Relaxed structures: LiCu2F5

Films of LiCu2F5 with (001) faces were cut to different thicknesses. Each has the bulk's composition, and bare surfaces. Indices refer to the conventional cell of the ordered crystal (Cmcm). The in-plane lattice was held at the bulk's, and all atoms relaxed.

LiCu2F5 (Cmcm), spin-polarized, relaxed in PBEsol:
{"group": "Cmcm", "cell": {"a": 3.831, "b": 10.292, "c": 9.723}, "sites": [["Cu", "8f", 0, 0.1345, 0.5702], ["F", "4c", 0, 0.2183, 0.75], ["F", "8f", 0, 0.0668, 0.1111], ["F", "8f", 0, 0.3263, 0.0697], ["Li", "4c", 0, 0.1939, 0.25]]}

The (001) surface of LiCu2F5 (Cmcm), 4.9 Å film, spin-polarized, relaxed in PBEsol:
8
Lattice="3.8309 0 0 -1.9155 5.1462 0 0 0 16.5034" pbc="T T F"
F 1.915 4.551 6.716
F 1.915 1.521 6.791
Cu 0 1.184 6.977
F 0 2.703 8.252
Li 1.915 3.437 8.252
Cu 0 1.184 9.527
F 1.915 1.521 9.713
F 1.915 4.551 9.788

The (001) surface of LiCu2F5 (Cmcm), 9.7 Å film, spin-polarized, relaxed in PBEsol:
16
Lattice="3.8309 0 0 -1.9155 5.1462 0 0 0 21.3653" pbc="T T F"
F 1.915 3.693 6.672
F 1.915 0.573 7.224
Cu 0 0.2 7.38
Li 1.915 2.415 7.933
F 0 1.927 8.306
F 1.915 4.481 9.421
F 1.915 1.735 10.137
Cu 0 1.381 10.192
F 0 3.411 11.229
Cu 1.915 3.766 11.173
F 0 0.665 11.944
F 1.915 3.219 13.059
Li 0 2.731 13.432
Cu 1.915 4.946 13.986
F 0 4.574 14.141
F 0 1.453 14.693

The (001) surface of LiCu2F5 (Cmcm), 14.6 Å film, spin-polarized, relaxed in PBEsol:
24
Lattice="3.8309 0 0 -1.9155 5.1462 0 0 0 26.2273" pbc="T T F"
F 1.915 4.156 6.693
F 1.915 1.045 7.28
Cu 0 0.679 7.357
Li 1.915 3.003 8.088
F 0 2.374 8.338
F 1.915 4.718 9.481
Cu 0 1.635 10.114
F 1.915 2.094 10.183
Cu 1.915 3.989 11.301
F 0 3.652 11.358
F 0 0.86 11.811
Li 0 2.271 13.114
F 1.915 3.14 13.114
F 0 0.86 14.416
F 0 3.652 14.869
Cu 1.915 3.989 14.926
F 1.915 2.094 16.044
Cu 0 1.635 16.113
F 1.915 4.718 16.746
F 0 2.374 17.889
Li 1.915 3.003 18.14
Cu 0 0.679 18.871
F 1.915 1.045 18.947
F 1.915 4.156 19.535
